Relaxed structures: Ba3B2N4

Biaxial strain was applied to Ba3B2N4 in the (001) plane. Positive strain is tensile. The atoms and the rest of the lattice relaxed, so that the only stress is the imposed one.

Ba3B2N4 (P212121), relaxed in PBEsol:
{"group": "P2_12_12_1", "cell": {"a": 4.207, "b": 10.971, "c": 14.597}, "sites": [["B", "4a", 0.0959, 0, 0.4793], ["B", "4a", 0.2334, 0.8577, 0.7386], ["Ba", "4a", 0.0983, 0.8124, 0.114], ["Ba", "4a", 0.1488, 0.5369, 0.6703], ["Ba", "4a", 0.2282, 0.6548, 0.407], ["N", "4a", 0.0721, 0.6015, 0.0042], ["N", "4a", 0.0876, 0.7519, 0.758], ["N", "4a", 0.1476, 0.0325, 0.2157], ["N", "4a", 0.2175, 0.8876, 0.4634]]}

Ba3B2N4 (P212121), +0.8% biaxial strain in the (001) plane, relaxed in PBEsol:
{"group": "P2_12_12_1", "cell": {"a": 4.241, "b": 11.059, "c": 14.478}, "sites": [["B", "4a", 0.092, 0.9999, 0.4803], ["B", "4a", 0.2344, 0.8577, 0.739], ["Ba", "4a", 0.0984, 0.813, 0.1143], ["Ba", "4a", 0.1452, 0.5366, 0.6695], ["Ba", "4a", 0.2249, 0.6567, 0.4064], ["N", "4a", 0.0725, 0.6015, 0.004], ["N", "4a", 0.0903, 0.7518, 0.7566], ["N", "4a", 0.1449, 0.0332, 0.2175], ["N", "4a", 0.2119, 0.8882, 0.4646]]}

Ba3B2N4 (P212121), +1.6% biaxial strain in the (001) plane, relaxed in PBEsol:
{"group": "P2_12_12_1", "cell": {"a": 4.274, "b": 11.147, "c": 14.365}, "sites": [["B", "4a", 0.0883, 0.9999, 0.4812], ["B", "4a", 0.2353, 0.8575, 0.7393], ["Ba", "4a", 0.0983, 0.8137, 0.1145], ["Ba", "4a", 0.1419, 0.5362, 0.6689], ["Ba", "4a", 0.2219, 0.6584, 0.4059], ["N", "4a", 0.0729, 0.6015, 0.0037], ["N", "4a", 0.0929, 0.7517, 0.7553], ["N", "4a", 0.1425, 0.0341, 0.219], ["N", "4a", 0.2064, 0.8888, 0.4655]]}

Ba3B2N4 (P212121), +2.4% biaxial strain in the (001) plane, relaxed in PBEsol:
{"group": "P2_12_12_1", "cell": {"a": 4.308, "b": 11.235, "c": 14.256}, "sites": [["B", "4a", 0.0848, 0.9999, 0.4819], ["B", "4a", 0.2363, 0.8571, 0.7396], ["Ba", "4a", 0.0978, 0.8143, 0.1146], ["Ba", "4a", 0.1387, 0.5359, 0.6684], ["Ba", "4a", 0.2193, 0.6602, 0.4054], ["N", "4a", 0.0731, 0.6014, 0.0034], ["N", "4a", 0.0957, 0.7516, 0.7541], ["N", "4a", 0.1402, 0.0353, 0.2203], ["N", "4a", 0.2012, 0.8894, 0.4662]]}

Ba3B2N4 (P212121), +2.4% biaxial strain in the (001) plane, other dimensions held, relaxed in PBEsol:
{"group": "P2_12_12_1", "cell": {"a": 4.308, "b": 11.235, "c": 14.597}, "sites": [["B", "4a", 0.0858, 0.9995, 0.4807], ["B", "4a", 0.2375, 0.8569, 0.7388], ["Ba", "4a", 0.1014, 0.8142, 0.1144], ["Ba", "4a", 0.1385, 0.5362, 0.6692], ["Ba", "4a", 0.221, 0.6589, 0.4061], ["N", "4a", 0.0695, 0.6016, 0.0041], ["N", "4a", 0.0976, 0.7513, 0.7542], ["N", "4a", 0.1401, 0.0354, 0.2192], ["N", "4a", 0.202, 0.8888, 0.4652]]}
